Relaxed structures: LaYSc6

One point defect at a time was put into LaYSc6: Sc vacancy (site 2 of 2); La-on-Sc antisite (site 2 of 2); Y interstitial. The perfect cell has 24 atoms. Its lattice was held, and the atoms relaxed.

LaYSc6 (P-6m2), relaxed in PBEsol:
{"group": "P-6m2", "cell": {"a": 6.732, "c": 5.275}, "sites": [["La", "1a", 0, 0, 0], ["Sc", "3j", 0.5043, 0.0087, 0], ["Sc", "3k", 0.3427, 0.1713, 0.5], ["Y", "1d", "1/3", "2/3", 0.5]]}

A neutral Sc vacancy (site 2 of 2) in LaYSc6 (P-6m2), 24-atom cell, relaxed in r2SCAN:
23
Lattice="6.8721 0 5.3654 -3.436 5.9514 5.3654 -3.436 -5.9514 5.3654" pbc="T T T"
Sc -1.636 -2.966 5.311
La 0.112 -0.065 5.365
Sc 1.751 2.899 5.42
Sc -1.732 2.963 5.402
Sc 3.403 0.022 5.531
Sc -4.919 1.012 7.943
Sc -3.402 3.993 7.914
Sc -1.663 -4.907 7.998
Y -3.37 -2.022 8.048
Sc -1.708 1.033 8.019
Y 0.102 4.071 8.034
Sc -0.018 -2.057 8.098
Y 3.398 -2.124 8.062
Sc 5.123 0.963 8.077
Sc 1.713 0.949 8.182
Sc 3.536 3.754 8.154
La 3.286 -5.727 10.494
Sc -3.568 0.056 10.575
Sc -1.754 2.994 10.565
Sc 3.44 0.019 10.694
Sc 1.772 2.944 10.731
Sc 1.604 -2.89 10.887
La -0.269 0.018 10.967

A neutral Sc vacancy (site 2 of 2) in LaYSc6 (P-6m2), 24-atom cell, relaxed in PBEsol:
23
Lattice="6.7325 0 5.275 -3.3662 5.8305 5.275 -3.3662 -5.8305 5.275" pbc="T T T"
Sc -1.615 -2.911 5.23
La 0.067 -0.039 5.275
Sc -1.697 2.906 5.31
Sc 1.713 2.854 5.32
Sc 3.314 0.023 5.415
Sc -4.816 0.992 7.843
Sc -3.334 3.91 7.809
Sc -1.64 -4.813 7.867
Y 3.329 -2.097 7.924
Y -3.315 -1.973 7.912
Sc 5.022 0.942 7.908
Sc -1.671 1.011 7.917
Y 0.114 3.996 7.901
Sc -0.018 -2.004 7.957
Sc 1.679 0.933 8.016
Sc 3.465 3.675 7.982
La 3.223 -5.663 10.296
Sc -3.466 0.06 10.433
Sc -1.729 2.949 10.41
Sc 3.367 0.017 10.515
Sc 1.738 2.883 10.55
Sc 1.581 -2.859 10.666
La -0.217 0.04 10.803

A neutral La-on-Sc antisite (site 2 of 2) in LaYSc6 (P-6m2), 24-atom cell, relaxed in r2SCAN:
24
Lattice="6.8721 0 5.3654 -3.436 5.9514 5.3654 -3.436 -5.9514 5.3654" pbc="T T T"
Sc 1.687 0.994 2.692
Sc -1.656 -3.004 5.36
La 0.016 -0.009 5.365
Sc 3.413 0.037 5.441
Sc -3.409 0.053 5.367
Sc -1.75 2.926 5.364
Sc 1.774 2.936 5.37
La 1.544 -4.859 8.048
Y -3.417 -1.995 8.048
Sc -0.017 -1.958 8.038
Sc -5.037 1.013 8.018
Sc -1.734 1.015 8.046
Sc 5.126 0.995 8.05
Sc -3.431 3.909 8.02
Y -0.007 3.964 8.028
Y 3.436 -1.976 8.068
Sc 1.772 1.017 8.076
Sc 3.477 3.856 8.078
La -6.852 0.017 10.718
Sc -3.473 0.031 10.655
La -0.005 -0.027 10.744
Sc -1.761 2.977 10.656
Sc 1.759 2.952 10.731
Sc 1.673 -2.96 10.807

A neutral La-on-Sc antisite (site 2 of 2) in LaYSc6 (P-6m2), 24-atom cell, relaxed in PBEsol:
24
Lattice="6.7325 0 5.275 -3.3662 5.8305 5.275 -3.3662 -5.8305 5.275" pbc="T T T"
Sc 1.672 0.982 2.652
Sc -1.635 -2.941 5.273
La -0.004 0.002 5.275
Sc 3.345 0.042 5.328
Sc -3.348 0.053 5.276
Sc -1.72 2.873 5.274
Sc 1.729 2.887 5.276
La 1.577 -4.797 7.912
Y -3.361 -1.946 7.912
Sc -0.014 -1.939 7.898
Y 3.373 -1.926 7.924
Sc -4.949 0.997 7.898
Sc -1.709 0.991 7.915
Sc 1.735 0.994 7.918
Sc 5.02 0.985 7.91
Sc -3.36 3.831 7.906
Sc 3.394 3.787 7.927
Y -0.012 3.873 7.901
Sc -3.393 0.041 10.496
La 0.009 -0.017 10.545
Sc -1.729 2.912 10.497
Sc 1.727 2.89 10.55
Sc 1.634 -2.912 10.604
La -6.714 0.001 10.555

A neutral Y interstitial in LaYSc6 (P-6m2), 24-atom cell, relaxed in r2SCAN:
25
Lattice="6.8721 0 5.3654 -3.436 5.9514 5.3654 -3.436 -5.9514 5.3654" pbc="T T T"
Sc -1.269 0.744 2.604
Sc -1.843 2.942 5.175
Sc -1.761 -2.946 5.268
La -0.034 -0.098 5.264
Sc 3.457 0.071 5.349
Y 1.649 2.929 5.303
Sc -1.642 -5.001 7.921
Y -3.612 -1.977 7.904
Sc -0.162 -2.046 7.919
Y 3.379 -1.857 7.945
Sc -1.914 0.973 7.914
Sc -3.404 3.889 7.919
Sc 1.597 -4.775 7.969
Sc 1.167 0.715 7.98
Sc 3.387 2.015 7.954
Y -0.004 3.958 7.967
Sc 3.305 0.101 10.546
Sc 1.739 3.043 10.535
La 3.446 -5.83 10.622
Sc -3.525 0.099 10.603
Sc -1.808 2.995 10.625
Sc 1.582 -2.896 10.695
La -0.154 0.121 10.651
Sc -0.062 -1.359 13.338
Sc 1.683 1.189 13.28

A neutral Y interstitial in LaYSc6 (P-6m2), 24-atom cell, relaxed in PBEsol:
25
Lattice="6.7325 0 5.275 -3.3662 5.8305 5.275 -3.3662 -5.8305 5.275" pbc="T T T"
Sc -1.238 0.72 2.531
Sc -1.795 2.874 5.107
Sc -1.732 -2.897 5.182
Sc 1.587 -2.888 5.176
La -0.074 -0.095 5.17
Sc 3.378 0.073 5.247
Y 1.625 2.875 5.203
Sc -1.606 -4.9 7.797
Sc 1.572 -4.675 7.837
Sc -0.164 -1.999 7.794
Y -3.545 -1.943 7.778
Y 3.309 -1.813 7.812
Sc 1.133 0.703 7.814
Sc -1.882 0.951 7.784
Sc 3.318 1.977 7.844
Sc -3.328 3.812 7.79
Y 0.003 3.876 7.835
Sc -3.44 0.092 10.433
Sc 3.231 0.096 10.384
Sc 1.706 2.987 10.38
Sc 1.553 -2.846 10.501
La -0.134 0.147 10.461
Sc -0.063 -1.321 13.084
Sc 1.647 1.167 13.062
La 0.032 0.085 15.717
